Computed properties of Au2CdPbS3Te (Cm)

Au2CdPbS3Te was derived from Ag2CdSnS3Te (Cm) by replacing Sn by Pb, then replacing Ag by Au.

Method
Structure relaxed by PBEsol in our DFT code. Also run on that structure: MVS (VASP). Relaxed separately: r2SCAN (our DFT code) and the hybrid HSE06 (our DFT code).

Computing times, on virtual CPUs of a shared AMD EPYC server
Method | k-points | One run
PBEsol (our DFT code) | 7×7×6 | 2.4 min on 1 CPU
MVS (VASP) | 7×7×6 | not given
r2SCAN (our DFT code) | 7×7×6 | 2.3 min on 1 CPU
HSE06 (our DFT code) | 6×6×5 | 2.9 min on 6 CPUs
HISS (our DFT code) | 6×6×5 | 2.5 min on 6 CPUs
One run is the wall time to compute the 8-atom cell from scratch, at fixed geometry with those k-points, plus any analysis of its bands, orbitals and charges, which differs between methods.

The formation energy's elemental references include the S8 molecule. HSE06 tends to make a metal's bands too wide and its moments too large, so a GGA is often nearer to measurement. MVS is the meta-GGA “made very simple”, a forerunner of SCAN. The density of states is a broadened average over interpolated bands, and can be 20% or more from the value at the Fermi level itself. A review of the runs doubts the bulk modulus, shear modulus, density of states and formation energy, as the cell's symmetry or starting geometry may have kept it from a lower structure.

Properties
Formation energy (eV/atom): PBEsol gives −0.108, r2SCAN gives −0.184, HSE06 gives −0.146
Volume per atom (Å³): PBEsol gives 26.46, r2SCAN gives 27.18, HSE06 gives 27.00
Bulk modulus (GPa): PBEsol gives 59
Density of states at E_F (states/eV per atom): PBEsol gives 0.48, MVS gives 0.37, r2SCAN gives 0.45
Shear modulus (GPa): PBEsol gives 9
Debye temperature from elasticity (K): PBEsol gives 123

It has no band gap in PBEsol, and the states at the Fermi level are mainly S p and Au d. The machine-learned potential PET-OMat-S has no result, as it relaxes the crystal to another structure.

Stability
At 0 K, PBEsol finds no imaginary vibration at the zone centre, though r2SCAN finds a vibration that is very soft or unstable.

Structure
The crystal is monoclinic (Cm). Its primitive cell in extended XYZ format, in Å:
8
Lattice="4.3023 -4.2897 -0.032 4.3023 4.2897 -0.032 -4.2931 0 5.7675" pbc="T T T"
S 0.121 0 1.425
S 2.117 2.048 4.585
S 2.117 -2.048 4.585
Au -0.02 -2.314 5.715
Au -0.02 2.314 5.715
Cd 2.052 0 3.073
Pb -1.95 0 3.118
Te 4.256 0 1.357